Crystal record: Nb4Ge2BC (P312)

Nb4Ge2BC was modelled from Nb2GaC (P63/mmc) by replacing 50% of the C by B in an ordered pattern, then rearranging the B and C atoms into a pattern of space group P312, then replacing Ga by Ge.

We optimised the atoms and lattice with plane-wave r2SCAN in VASP, keeping the symmetry. For comparison we relaxed it with PBEsol (VASP) and the machine-learned potential MACE-MPA-0.

Computing times, on virtual CPUs of a shared Intel Xeon server
Method | k-points | One run
r2SCAN (VASP) | 7×7×2 | not given
r2SCAN (GPAW) | 7×7×2 | 6.2 min on 8 CPUs
PBEsol (VASP) | 7×7×2 | not given
OFR2 (VASP) | 7×7×2 | not given
MACE-MPA-0 | n/a | 1 s on 1 CPU
One run is the wall time to compute the 24-atom cell from scratch, at fixed geometry with those k-points, plus any analysis of its bands, orbitals and charges, which differs between methods.

The formation energy's elemental references include diamond-cubic C. The density of states is a broadened average over interpolated bands, and can be 20% or more from the value at the Fermi level itself.

Property | r2SCAN | PBEsol | MACE-MPA-0
Formation energy (eV/atom) | −0.618 | −0.619 | −0.560
Volume per atom (Å³) | 14.58 | 14.28 | 14.61
Bulk modulus (GPa) | n/a | n/a | 188
Density of states within 0.4 eV of E_F (states/eV per atom) | 0.40 | 0.41 | n/a

It has no band gap in r2SCAN, and the states at the Fermi level are mainly Nb d.

At 0 K, MACE-MPA-0 finds no imaginary vibration at the zone centre.

The crystal is trigonal, P312 (No. 149), with a = 5.672 Å, c = 12.561 Å. Its sites are B 1a (0, 0, 0), 1c (1/3, 2/3, 0), 1b (0, 0, 1/2); C 1e (2/3, 1/3, 0), 1d (1/3, 2/3, 1/2), 1f (2/3, 1/3, 1/2); Ge 6l (0.0021, 0.3311, 0.2508); Nb 6l (0.3382, 0.0001, 0.5946), 6l (0.6666, 0.0051, 0.0971).